Relaxed structures: MgZn3S3Se

In MgZn3S3Se, every Zn atom was replaced by Cu, Cd or Hg. Each began in the structure of MgZn3S3Se, and the atoms and the lattice relaxed within its symmetry.

MgZn3S3Se (Pm), relaxed in PBE (VASP):
{"group": "Pm", "cell": {"a": 6.425, "b": 3.946, "c": 6.866, "beta": 90.02}, "sites": [["Mg", "1a", 0.5197, 0, 0.6663], ["S", "1a", 0.6245, 0, 0.3211], ["S", "1b", 0.1251, 0.5, 0.1683], ["S", "1b", 0.6289, 0.5, 0.8473], ["Se", "1a", 0.1171, 0, 0.6636], ["Zn", "1a", 0.9936, 0, 0.3201], ["Zn", "1b", 0.4961, 0.5, 0.167], ["Zn", "1b", 0.995, 0.5, 0.8464]]}

MgCd3S3Se (Pm), held on the lattice of MgZn3S3Se, relaxed in PBE (VASP):
{"group": "Pm", "cell": {"a": 6.424, "b": 3.947, "c": 6.866, "beta": 90.02}, "sites": [["Cd", "1a", 0.9937, 0, 0.3271], ["Cd", "1b", 0.4951, 0.5, 0.1712], ["Cd", "1b", 0.987, 0.5, 0.8303], ["Mg", "1a", 0.5288, 0, 0.6714], ["S", "1a", 0.6168, 0, 0.3441], ["S", "1b", 0.1179, 0.5, 0.1607], ["S", "1b", 0.6107, 0.5, 0.8324], ["Se", "1a", 0.15, 0, 0.6628]]}
